Relaxed structures: AlH3

Films of AlH3 were cut with (001), (010) or (100) faces. Each has the bulk's composition, and bare surfaces. The in-plane lattice was held at the bulk's, and all atoms relaxed.

The (001) surface of AlH3 (Pnnm), 8.6 Å film, relaxed in PBEsol (GPAW):
36
Lattice="5.4121 0 0 0 7.3311 0 0 0 21.0206" pbc="T T F"
H 4.372 2.8 6.432
H 1.04 4.531 6.432
H 1.254 2.171 7.23
H 4.158 5.16 7.23
Al 0 3.666 7.32
H 0 0 7.446
H 3.322 0.977 7.559
H 2.09 6.354 7.559
Al 1.571 0.657 7.756
Al 3.842 6.674 7.756
H 4.396 3.077 8.782
H 1.016 4.254 8.782
H 1.548 0.718 9.415
H 3.864 6.613 9.415
Al 2.706 0 10.51
H 3.635 1.406 10.51
H 0.533 2.615 10.51
Al 4.27 3.072 10.51
H 2.706 3.666 10.51
Al 1.142 4.259 10.51
H 4.879 4.716 10.51
H 1.777 5.925 10.51
H 1.548 0.718 11.606
H 3.864 6.613 11.606
H 4.396 3.077 12.239
H 1.016 4.254 12.239
Al 1.571 0.657 13.265
Al 3.842 6.674 13.265
H 3.322 0.977 13.462
H 2.09 6.354 13.462
H 0 0 13.575
Al 0 3.666 13.7
H 1.254 2.171 13.791
H 4.158 5.16 13.791
H 4.372 2.8 14.588
H 1.04 4.531 14.588

The (100) surface of AlH3 (Pnnm), 8.1 Å film, relaxed in PBEsol (GPAW):
36
Lattice="7.3311 0 0 0 5.7351 0 0 0 20.6896" pbc="T T F"
H 2.352 1.398 6.218
H 2.352 4.337 6.218
H 4.495 0 6.436
Al 2.753 2.868 6.719
H 4.453 2.868 7.003
H 7.135 0 7.546
Al 3.641 0 7.77
H 2.111 0 8.373
H 2.551 2.868 8.388
H 4.283 1.151 8.84
Al 4.307 2.868 8.801
H 4.283 4.584 8.84
Al 0.372 0 9.06
H 0.634 1.732 9.247
H 5.915 2.868 9.242
H 0.634 4.003 9.247
H 6.227 0 9.999
Al 0 2.868 10.345
H 3.666 2.868 10.345
H 1.104 0 10.69
H 6.697 1.732 11.442
H 1.416 2.868 11.448
H 6.697 4.003 11.442
Al 6.959 0 11.63
H 3.048 1.151 11.85
H 3.048 4.584 11.85
Al 3.024 2.868 11.889
H 5.22 0 12.317
H 4.78 2.868 12.302
Al 3.69 0 12.92
H 0.196 0 13.143
H 2.878 2.868 13.687
Al 4.578 2.868 13.97
H 2.836 0 14.253
H 4.979 1.398 14.471
H 4.979 4.337 14.471
